Orthorhombic IrMoO5 from first principles

The starting structure is that of Ta2O5 (P2/m), with Ta replaced by equal parts of Ir and Mo in one ordered arrangement.

How was it computed?
PBEsol: plane-wave DFT (VASP), gave the structure
PET-OMat-S: machine-learned potential, relaxed for itself

Computing times, on virtual CPUs of a shared server
Method | k-points | One run
PBEsol (VASP) | 10×11×10 | 4.5 min on 1 CPU
PET-OMat-S | n/a | under 1 s on 1 CPU
One run is the wall time to compute the 7-atom cell from scratch, at fixed geometry with those k-points, plus any analysis of its bands, orbitals and charges, which differs between methods.

The density of states is a broadened average over interpolated bands, and can be 20% or more from the value at the Fermi level itself. The orbitals' densities at the program's own Fermi level add up to more than the PBEsol density of states. Two such values in three are over 10% too low, and some by half.

What does the calculation predict?
Property | Method and value
Formation energy (eV/atom) | PBEsol gives −1.371
Volume per atom (Å³) | PBEsol gives 12.93, PET-OMat-S gives 13.38
Bulk modulus (GPa) | PET-OMat-S gives 181
Density of states at E_F (states/eV per atom) | PBEsol gives 0.26

It has no band gap in PBEsol, and the states at the Fermi level are mainly Ir d, O p and Mo d.

What is known of its stability?
At 0 K, PET-OMat-S finds it unstable, with imaginary vibration in a supercell of 56 atoms (down to 401i cm⁻¹).

Where are the atoms?
The crystal is orthorhombic (Amm2). Its primitive cell in extended XYZ format, in Å:
7
Lattice="0 3.908 0 3.7533 0 0 0 -1.954 -6.1709" pbc="T T T"
O 1.877 0.977 -4.979
O 1.877 0.977 -1.209
O 0 -0.977 -5.34
O 0 2.931 -0.798
O 0 0.977 -3.141
Mo 0 0.977 -4.918
Ir 0 0.977 -1.214